Crystal record: MgHg5S6 (R32)

This crystal was derived from MgCd5Se6 (R3; itself made from CdSe by substitution) by replacing Cd by Pb, then replacing Pb by Hg, then replacing Se by S.

Structure relaxed by r2SCAN in the program VASP. Also run on that structure: the hybrid HSE06 (VASP).

Computing times, on virtual CPUs of a shared AMD EPYC server
Method | k-points | One run
r2SCAN (VASP) | 4×4×4 | not given
r2SCAN (GPAW) | 4×4×4 | 11 min on 8 CPUs
r2SCAN+D3(BJ) (VASP) | 4×4×4 | not given
TASK (GPAW) | 4×4×4 | 6.9 min on 8 CPUs
PBE0 (VASP) | 2×2×2 | not given
HSE06 (VASP) | 2×2×2 | not given
One run is the wall time to compute the 12-atom cell from scratch, at fixed geometry with those k-points, plus any analysis of its bands, orbitals and charges, which differs between methods.

A machine-learned potential finds that this structure, once disturbed, distorts and gains at least 30 meV per atom. Spin-orbit coupling is left out of the properties listed below, though the crystal holds Hg. The formation energy's elemental references include the S8 molecule.

data_MgHg5S6
_symmetry_space_group_name_H-M 'R32'
_symmetry_Int_Tables_number 155
_cell_length_a 7.446
_cell_length_b 7.446
_cell_length_c 19.047
_cell_angle_alpha 90
_cell_angle_beta 90
_cell_angle_gamma 120
loop_
_atom_site_label
_atom_site_fract_x
_atom_site_fract_y
_atom_site_fract_z
Mg1 0 0 0.5
S1 0 0.6669 0.5
S2 0 0 0.3595
S3 0 0 0
Hg1 0 0.6594 0
Hg2 0 0 0.1574

At 0 K, local-orbital PBEsol in the program SIESTA finds it unstable, with imaginary vibration at the zone centre (down to 41i cm⁻¹).

Band gap (eV): r2SCAN gives 0.41, HSE06 gives 1.02
Formation energy (eV/atom): r2SCAN gives −0.364
Volume per atom (Å³): r2SCAN gives 25.40
Harmonic-mean electron mass (m_e): r2SCAN gives 0.066

In r2SCAN the gap is nearly direct; the valence edge is mainly S p and Hg d; the conduction edge is mainly Hg s and S s. In GPAW, r2SCAN gives a band gap of 0.51 eV and a formation energy of −0.419 eV/atom. PBE0 typically makes a semiconductor's gap 0.5 eV too wide. The hybrid PBE0 in the program VASP disagrees on the band gap, giving 1.66 eV. Local-orbital PBEsol in the program SIESTA disagrees on the formation energy, giving −0.571 eV/atom.